Tetragonal ZrCo2Fe from first principles

ZrCo2Fe was modelled from NbRu2Fe (P4/mmm) by replacing Ru by Co, then replacing Nb by Zr.

How was it computed?
The DFT code relaxed the cell in PBEsol, with the DFT code's soft PAW datasets, plane waves to 420 eV, Gaussian smearing of 0.1 eV. A copy was also relaxed with the hybrid HISS and the machine-learned potential MACE-MPA-0.

Computing times, on virtual CPUs of a shared AMD EPYC server
Method | k-points | One run
PBEsol | 14×14×3 | 72 s on 1 CPU
r2SCAN | 14×14×3 | 63 s on 1 CPU
HISS | 11×11×3 | 75 s on 12 CPUs
MACE-MPA-0 | n/a | under 1 s on 1 CPU
PBEsol+DMFT (w2dynamics) | 22×22×10 | not given
One run is the wall time to compute the 8-atom cell from scratch, at fixed geometry with those k-points, plus any analysis of its bands, orbitals and charges, which differs between methods. DMFT's k-points and times are for primitive cells, which can have fewer atoms, and one run covers its bands and all the iterations of its loop.

HISS tends to make a metal's bands too wide and its moments too large, so a GGA is often nearer to measurement. HISS is a doubly range-separated hybrid on PBE, with exact exchange only at middle range. The density of states is a broadened average over interpolated bands, and can be 20% or more from the value at the Fermi level itself. Bulk ZrCo2Fe was computed with one antiparallel order, which can lower its symmetry. At its relaxed geometry under PBEsol, the parallel order ends about 40 meV per magnetic atom higher, and no other order was tried.

Where are the atoms?
The crystal is tetragonal (P4/mmm). Its 8-atom cell in POSCAR format:
ZrCo2Fe
1.0
2.8885 0 0
0 2.8885 0
0 0 12.6257
Fe Zr Co
2 2 4
Direct
0 0 0.25
0 0 0.75
0 0 0
0 0 0.5
0.5 0.5 0.1456
0.5 0.5 0.3544
0.5 0.5 0.6456
0.5 0.5 0.8544

What does the calculation predict?
Formation energy (eV/atom): PBEsol gives −0.099, MACE-MPA-0 gives −0.079
Volume per atom (Å³): PBEsol gives 13.17, HISS gives 14.53, MACE-MPA-0 gives 13.74
Bulk modulus (GPa): PBEsol gives 177, MACE-MPA-0 gives 163
Density of states within 0.4 eV of E_F (states/eV per atom): PBEsol gives 0.70, HISS gives 0.32
Shear modulus (GPa): PBEsol gives 70, MACE-MPA-0 gives 44
Debye temperature from elasticity (K): PBEsol gives 408, MACE-MPA-0 gives 328

It has no band gap in PBEsol, and the states at the Fermi level are mainly Co d and Zr d. It has none in HISS either. Dynamical mean-field theory (PBEsol+DMFT in w2dynamics; U = 7.3 eV and J = 0.88 eV on Co d; U = 6.6 eV and J = 0.82 eV on Fe d) describes the paramagnet at 600 K. Such results depend on U and J. The paramagnet is a bad metal, in which d electrons of Fe scatter too strongly to form quasiparticles, so it has no mass enhancement. It has unscreened d moments of up to 2.4 μB.

What is known of its stability?
At 0 K, PBEsol finds no imaginary vibration at the zone centre.